Relaxed structures: Mg5ZnO6

Biaxial strain was applied to Mg5ZnO6 in the (001) plane. Positive strain is tensile. Indices refer to the conventional cell of the ordered crystal (C2/m). On the cubic axes of the simpler crystal in which Mg and Zn aren't told apart, (001) is of the type {311}. The atoms and the rest of the lattice relaxed, so that the only stress is the imposed one.

Mg5ZnO6 (C2/m), -1% biaxial strain in the (001) plane, relaxed in PBE (VASP):
{"group": "C2/m", "cell": {"a": 9.894, "b": 2.986, "c": 8.564, "beta": 115.04}, "sites": [["Mg", "2d", 0, 0.5, 0.5], ["Mg", "4i", 0.1644, 0, 0.8329], ["Mg", "4i", 0.1677, 0, 0.3333], ["O", "4i", 0.0011, 0.5, 0.2539], ["O", "4i", 0.1666, 0, 0.5835], ["O", "4i", 0.1716, 0, 0.0857], ["Zn", "2b", 0, 0.5, 0]]}

Mg5ZnO6 (C2/m), +1% biaxial strain in the (001) plane, relaxed in PBE (VASP):
{"group": "C2/m", "cell": {"a": 10.094, "b": 3.046, "c": 8.479, "beta": 115.35}, "sites": [["Mg", "2d", 0, 0.5, 0.5], ["Mg", "4i", 0.1649, 0, 0.8333], ["Mg", "4i", 0.1676, 0, 0.3329], ["O", "4i", 0.001, 0.5, 0.2528], ["O", "4i", 0.1663, 0, 0.5832], ["O", "4i", 0.1721, 0, 0.086], ["Zn", "2b", 0, 0.5, 0]]}

Mg5ZnO6 (C2/m), +2% biaxial strain in the (001) plane, relaxed in PBE (VASP):
{"group": "C2/m", "cell": {"a": 10.194, "b": 3.076, "c": 8.435, "beta": 115.44}, "sites": [["Mg", "2d", 0, 0.5, 0.5], ["Mg", "4i", 0.1652, 0, 0.8336], ["Mg", "4i", 0.1676, 0, 0.3327], ["O", "4i", 0.0009, 0.5, 0.2522], ["O", "4i", 0.1661, 0, 0.5829], ["O", "4i", 0.1725, 0, 0.0863], ["Zn", "2b", 0, 0.5, 0]]}

Mg5ZnO6 (C2/m), +2% biaxial strain in the (001) plane, other dimensions held, relaxed in PBE (VASP):
{"group": "C2/m", "cell": {"a": 10.194, "b": 3.076, "c": 8.553, "beta": 115.66}, "sites": [["Mg", "2d", 0, 0.5, 0.5], ["Mg", "4i", 0.165, 0, 0.8334], ["Mg", "4i", 0.1675, 0, 0.3327], ["O", "4i", 0.0009, 0.5, 0.2526], ["O", "4i", 0.1664, 0, 0.5832], ["O", "4i", 0.1719, 0, 0.0858], ["Zn", "2b", 0, 0.5, 0]]}
